Relaxed structures: InSb3S6

Sheets with different numbers of (100) layers were taken from layered InSb3S6, stacked as in the bulk. Indices refer to the conventional cell of the ordered crystal (P21/m). Each sheet stands free in vacuum, and its atoms and in-plane lattice relaxed.

A sheet of InSb3S6 (P21/m), 1 layer, unstable to distortion according to a learned potential, relaxed in rVV10:
20
Lattice="12.4322 0 0 0 3.8408 0 0 0 23.0817" pbc="T T F"
S 6.493 2.881 6.531
S 11.541 0.96 6.638
Sb 8.174 0.96 6.679
In 12.124 2.881 8.105
S 2.142 2.881 8.999
S 8.428 0.96 9.201
Sb 6.534 2.881 9.84
S 11.679 0.96 10.181
Sb 1.722 0.96 10.787
S 4.831 0.96 10.962
S 7.601 2.881 12.12
Sb 10.71 2.881 12.294
S 0.754 2.881 12.901
Sb 5.898 0.96 13.242
S 4.004 2.881 13.881
S 10.29 0.96 14.083
In 0.309 0.96 14.976
S 0.891 2.881 16.444
Sb 4.258 2.881 16.403
S 5.94 0.96 16.55

A sheet of InSb3S6 (P21/m), 2 layers, relaxed in rVV10 (doubtful: the cells may differ in a second way, such as a distortion that only some of them made, so their differences needn't come from the stated change):
40
Lattice="12.6393 0 0 0 3.8826 0 0 0 34.1494" pbc="T T F"
S 8.171 2.912 6.466
Sb 9.828 0.971 6.755
S 0.46 0.971 7.319
In 0.778 2.912 8.846
S 9.864 0.971 9.268
Sb 7.898 2.912 9.711
S 3.198 2.912 9.841
S 6.058 0.971 10.52
S 0.351 0.971 10.922
Sb 2.824 0.971 11.563
S 8.824 2.912 12.075
Sb 6.989 0.971 12.896
Sb 11.805 2.912 12.924
S 5.128 2.912 13.64
S 1.583 2.912 13.823
S 11.198 0.971 14.606
In 1.039 0.971 15.684
S 7.564 0.971 15.843
Sb 5.89 2.912 16.083
S 3.423 0.971 16.764
S 0.348 2.912 17.385
Sb 10.521 0.971 18.067
S 8.846 2.912 18.306
In 2.732 2.912 18.466
S 5.213 2.912 19.543
S 2.188 0.971 20.327
S 11.283 0.971 20.509
Sb 4.606 0.971 21.226
Sb 9.421 2.912 21.254
S 7.587 0.971 22.074
Sb 0.947 2.912 22.586
S 3.42 2.912 23.227
S 10.352 2.912 23.63
S 0.573 0.971 24.309
Sb 8.513 0.971 24.438
S 6.546 2.912 24.881
In 2.993 0.971 25.304
S 3.312 2.912 26.83
Sb 6.583 2.912 27.395
S 8.24 0.971 27.683
